Relaxed structures: Mo

Films of Mo with (111) faces were cut to different thicknesses. Each has the bulk's composition, and bare surfaces. The in-plane lattice was held at the bulk's, and all atoms relaxed.

The (111) surface of Mo (Im-3m), 4.6 Å film, relaxed in PBE (VASP):
5
Lattice="4.471 0 0 -2.2355 3.872 0 0 0 16.6506" pbc="T T F"
Mo 0 2.581 6.764
Mo 2.236 1.291 7.479
Mo 0 0 8.325
Mo 0 2.581 9.172
Mo 2.236 1.291 9.887

The (111) surface of Mo (Im-3m), 7.3 Å film, relaxed in PBE (VASP):
8
Lattice="4.471 0 0 -2.2355 3.872 0 0 0 19.3885" pbc="T T F"
Mo 0 2.581 6.727
Mo 2.236 1.291 7.48
Mo 0 0 8.247
Mo 0 2.581 9.23
Mo 2.236 1.291 10.158
Mo 0 0 11.141
Mo 0 2.581 11.909
Mo 2.236 1.291 12.662

The (111) surface of Mo (Im-3m), 10.0 Å film, relaxed in PBE (VASP):
11
Lattice="4.471 0 0 -2.2355 3.872 0 0 0 22.1264" pbc="T T F"
Mo 0 2.581 6.764
Mo 2.236 1.291 7.494
Mo 0 0 8.184
Mo 0 2.581 9.231
Mo 2.236 1.291 10.126
Mo 0 0 11.063
Mo 0 2.581 12.001
Mo 2.236 1.291 12.896
Mo 0 0 13.943
Mo 0 2.581 14.632
Mo 2.236 1.291 15.362

The (111) surface of Mo (Im-3m), 12.8 Å film, relaxed in PBE (VASP):
14
Lattice="4.471 0 0 -2.2355 3.872 0 0 0 24.8643" pbc="T T F"
Mo 0 2.581 6.762
Mo 2.236 1.291 7.486
Mo 0 0 8.217
Mo 0 2.581 9.236
Mo 2.236 1.291 10.121
Mo 0 0 11.063
Mo 0 2.581 11.96
Mo 2.236 1.291 12.905
Mo 0 0 13.801
Mo 0 2.581 14.743
Mo 2.236 1.291 15.629
Mo 0 0 16.647
Mo 0 2.581 17.379
Mo 2.236 1.291 18.102
